Relaxed structures: Y2GeSiO7

One point defect at a time was put into Y2GeSiO7: O vacancy (site 4 of 5); Y vacancy. The perfect cell has 33 atoms. Its lattice was held, and the atoms relaxed.

A neutral O vacancy (site 4 of 5) in Y2GeSiO7 (Cm), 33-atom cell, relaxed in PBEsol (Quantum ESPRESSO):
32
Lattice="5.8711 0 4.7936 4.5051 -4.5218 -4.6998 4.5051 4.5218 -4.6998" pbc="T T T"
Si 10.133 0 -7.438
O 8.529 0 -7.132
Ge 6.839 0 -6.639
O 10.925 0 -6.011
O 6.556 -1.442 -5.684
O 6.556 1.442 -5.684
Y 7.95 -2.725 -4.653
Y 7.95 2.725 -4.653
O 5.982 -3.174 -3.621
O 9.345 -1.346 -3.607
O 9.345 1.346 -3.607
O 5.982 3.174 -3.621
O 5.014 0 -3.451
O 11.86 0 -3.358
Si 9.083 0 -2.691
O 7.513 0 -2.203
Ge 5.777 0 -1.889
O 3.045 0 -1.306
O 9.955 0 -1.293
O 8.911 -3.098 -0.955
O 8.911 3.098 -0.955
O 5.455 -1.427 -0.912
O 5.455 1.427 -0.912
Y 6.948 -2.764 0.056
Y 10.339 -1.789 0.074
Y 10.339 1.789 0.074
Y 6.948 2.764 0.056
O 8.346 -1.352 1.162
O 8.346 1.352 1.162
Si 8.033 0 2.072
O 6.472 0 2.536
Ge 4.624 0 2.582

A neutral Y vacancy in Y2GeSiO7 (Cm), 33-atom cell, spin-polarized, relaxed in PBEsol (Quantum ESPRESSO):
32
Lattice="5.8711 0 4.7936 4.5051 -4.5218 -4.6998 4.5051 4.5218 -4.6998" pbc="T T T"
Si 9.921 -0.021 -7.38
O 8.446 -0.677 -7.004
Ge 6.83 -0.15 -6.485
O 10.866 0.006 -6.05
O 6.238 -1.542 -5.668
O 6.617 1.336 -5.561
Y 7.98 2.924 -4.685
Y 4.516 1.875 -4.532
O 5.976 3.454 -3.817
O 9.279 1.382 -3.617
O 4.847 -0.054 -3.37
O 11.891 0.027 -3.282
O 5.109 -3.061 -3.243
O 9.942 -1.233 -3.245
O 7.59 -0.521 -2.652
Si 9.116 0.075 -2.648
Ge 5.994 -0.096 -2.021
O 3.237 -0.124 -1.651
O 6.065 1.508 -1.45
O 9.72 0.271 -1.151
O 8.798 -3.098 -0.93
O 5.522 -1.363 -0.92
O 9.02 3.152 -0.876
Y 6.816 -2.806 0.047
Y 10.196 -1.737 0.027
Y 6.962 2.756 -0.046
O 8.064 -1.241 0.965
O 8.302 1.426 1.098
O 4.268 0.001 1.234
Si 8.006 0.068 1.938
Ge 4.841 0.046 2.846
O 6.615 0.182 2.79
